Relaxed structures: B2ClBr5

Hydrostatic pressure was applied to B2ClBr5. The atoms and the lattice relaxed at each pressure.

B2ClBr5 (Pm), relaxed in rVV10 (our DFT code):
{"group": "Pm", "cell": {"a": 6.311, "b": 6.642, "c": 6.335, "beta": 119.86}, "sites": [["B", "1a", 0.0034, 0, 0.0029], ["B", "1b", 0.6716, 0.5, 0.3309], ["Br", "1a", 0.0217, 0, 0.7095], ["Br", "1a", 0.2963, 0, 0.3139], ["Br", "1a", 0.6913, 0, 0.9855], ["Br", "1b", 0.3779, 0.5, 0.019], ["Br", "1b", 0.6472, 0.5, 0.6212], ["Cl", "1b", 0.9576, 0.5, 0.3498]]}

B2ClBr5 (Pm), relaxed in vdW-DF (SIESTA):
{"group": "Pm", "cell": {"a": 6.56, "b": 7.155, "c": 6.596, "beta": 119.71}, "sites": [["B", "1a", 0.0044, 0, 0.0043], ["B", "1b", 0.6694, 0.5, 0.3292], ["Br", "1a", 0.0185, 0, 0.7168], ["Br", "1a", 0.2917, 0, 0.3045], ["Br", "1a", 0.7023, 0, 0.9918], ["Br", "1b", 0.382, 0.5, 0.0283], ["Br", "1b", 0.6509, 0.5, 0.6145], ["Cl", "1b", 0.9477, 0.5, 0.3433]]}

B2ClBr5 (Pm), at 2 GPa, relaxed in rVV10 (our DFT code):
{"group": "Pm", "cell": {"a": 6.077, "b": 6.276, "c": 6.099, "beta": 119.78}, "sites": [["B", "1a", 0.003, 0, 0.0028], ["B", "1b", 0.673, 0.5, 0.3308], ["Br", "1a", 0.0176, 0, 0.6967], ["Br", "1a", 0.3073, 0, 0.3225], ["Br", "1a", 0.6824, 0, 0.9895], ["Br", "1b", 0.3653, 0.5, 0.0117], ["Br", "1b", 0.6514, 0.5, 0.6335], ["Cl", "1b", 0.967, 0.5, 0.3451]]}

B2ClBr5 (Pm), at 2 GPa, relaxed in vdW-DF (SIESTA):
{"group": "Pm", "cell": {"a": 6.259, "b": 6.582, "c": 6.287, "beta": 119.71}, "sites": [["B", "1a", 0.0033, 0, 0.0034], ["B", "1b", 0.6714, 0.5, 0.3301], ["Br", "1a", 0.0162, 0, 0.7022], ["Br", "1a", 0.3032, 0, 0.3162], ["Br", "1a", 0.6891, 0, 0.9921], ["Br", "1b", 0.3692, 0.5, 0.0178], ["Br", "1b", 0.6536, 0.5, 0.6288], ["Cl", "1b", 0.961, 0.5, 0.3421]]}

B2ClBr5 (Pm), at 4 GPa, relaxed in rVV10 (our DFT code):
{"group": "Pm", "cell": {"a": 5.952, "b": 6.079, "c": 5.972, "beta": 119.76}, "sites": [["B", "1a", 0.0026, 0, 0.0027], ["B", "1b", 0.6739, 0.5, 0.3308], ["Br", "1a", 0.0155, 0, 0.69], ["Br", "1a", 0.3129, 0, 0.3273], ["Br", "1a", 0.6775, 0, 0.9914], ["Br", "1b", 0.3587, 0.5, 0.0077], ["Br", "1b", 0.6533, 0.5, 0.6397], ["Cl", "1b", 0.9726, 0.5, 0.343]]}

B2ClBr5 (Pm), at 4 GPa, relaxed in vdW-DF (SIESTA):
{"group": "Pm", "cell": {"a": 6.105, "b": 6.315, "c": 6.13, "beta": 119.71}, "sites": [["B", "1a", 0.0029, 0, 0.0033], ["B", "1b", 0.6724, 0.5, 0.3302], ["Br", "1a", 0.0149, 0, 0.6948], ["Br", "1a", 0.3094, 0, 0.3225], ["Br", "1a", 0.6827, 0, 0.9929], ["Br", "1b", 0.3622, 0.5, 0.0122], ["Br", "1b", 0.6547, 0.5, 0.6358], ["Cl", "1b", 0.9679, 0.5, 0.3411]]}

B2ClBr5 (Pm), at 8 GPa, relaxed in HSE06+D3 (VASP):
{"group": "Pm", "cell": {"a": 5.775, "b": 5.858, "c": 5.798, "beta": 119.75}, "sites": [["B", "1a", 0.0023, 0, 0.0021], ["B", "1b", 0.6745, 0.5, 0.3313], ["Br", "1a", 0.0142, 0, 0.6853], ["Br", "1a", 0.3167, 0, 0.33], ["Br", "1a", 0.674, 0, 0.9919], ["Br", "1b", 0.3541, 0.5, 0.0058], ["Br", "1b", 0.6545, 0.5, 0.6443], ["Cl", "1b", 0.9768, 0.5, 0.342]]}

B2ClBr5 (Pm), at 8 GPa, relaxed in rVV10 (our DFT code):
{"group": "Pm", "cell": {"a": 5.792, "b": 5.832, "c": 5.809, "beta": 119.74}, "sites": [["B", "1a", 0.0022, 0, 0.0025], ["B", "1b", 0.6752, 0.5, 0.3309], ["Br", "1a", 0.0131, 0, 0.6815], ["Br", "1a", 0.3198, 0, 0.3334], ["Br", "1a", 0.6714, 0, 0.9934], ["Br", "1b", 0.3504, 0.5, 0.0028], ["Br", "1b", 0.655, 0.5, 0.6474], ["Cl", "1b", 0.9799, 0.5, 0.3409]]}

B2ClBr5 (Pm), at 8 GPa, relaxed in r2SCAN+D3(BJ) (our DFT code):
{"group": "Pm", "cell": {"a": 5.775, "b": 5.82, "c": 5.791, "beta": 119.75}, "sites": [["B", "1a", 0.0023, 0, 0.0021], ["B", "1b", 0.6746, 0.5, 0.3312], ["Br", "1a", 0.0127, 0, 0.6832], ["Br", "1a", 0.3182, 0, 0.3308], ["Br", "1a", 0.6736, 0, 0.9934], ["Br", "1b", 0.3521, 0.5, 0.0052], ["Br", "1b", 0.6556, 0.5, 0.6462], ["Cl", "1b", 0.9778, 0.5, 0.3407]]}

B2ClBr5 (Pm), at 8 GPa, relaxed in vdW-DF (SIESTA):
{"group": "Pm", "cell": {"a": 5.912, "b": 6.001, "c": 5.931, "beta": 119.7}, "sites": [["B", "1a", 0.0027, 0, 0.0028], ["B", "1b", 0.6736, 0.5, 0.3305], ["Br", "1a", 0.0131, 0, 0.6849], ["Br", "1a", 0.3175, 0, 0.3302], ["Br", "1a", 0.675, 0, 0.9942], ["Br", "1b", 0.3529, 0.5, 0.0057], ["Br", "1b", 0.6558, 0.5, 0.6448], ["Cl", "1b", 0.9765, 0.5, 0.3396]]}
